Crystal record: La2Zn3In5 (C2)

La2Zn3In5 was modelled from LaZn4 (Cmcm) by replacing 62.5% of the Zn by Ag in an ordered pattern, then replacing Ag by In.

r2SCAN: meta-GGA DFT (VASP), gave the structure
PBEsol: plane-wave DFT (VASP), relaxed for itself
MACE-MPA-0: machine-learned potential, relaxed for itself

Computing times, on virtual CPUs of a shared Intel Xeon server
Method | k-points | One run
r2SCAN (VASP) | 6×6×5 | not given
r2SCAN (GPAW) | 6×6×5 | 15 min on 8 CPUs
PBEsol (VASP) | 6×6×5 | not given
v2-sregTM (VASP) | 6×6×5 | not given
MACE-MPA-0 | n/a | under 1 s on 1 CPU
One run is the wall time to compute the 10-atom cell from scratch, at fixed geometry with those k-points, plus any analysis of its bands, orbitals and charges, which differs between methods.

A machine-learned potential finds that this structure, once disturbed, distorts and gains at least 8 meV per atom. The density of states is a broadened average over interpolated bands, and can be 20% or more from the value at the Fermi level itself.

Monoclinic, C2 (No. 5), with a = 11.232 Å, b = 6.570 Å, c = 6.573 Å, β = 92.5°
In 4c (0.1335, 0.516, 0.224), 4c (0.3805, 0.489, 0.305), 2a (0, 0.217, 0)
Zn 2b (0, 0.297, 1/2), 2b (0, 0.694, 1/2), 2a (0, 0.784, 0)
La 4c (0.2441, 0.499, 0.753)

Method | Formation energy (eV/atom) | Volume per atom (Å³) | Density of states at E_F (states/eV per atom)
r2SCAN | −0.446 | 24.23 | 0.24
PBEsol | −0.353 | 23.46 | 0.26
MACE-MPA-0 | −0.331 | 24.62 | n/a

It has no band gap in r2SCAN.

At 0 K, MACE-MPA-0 finds a vibration that is very soft or unstable.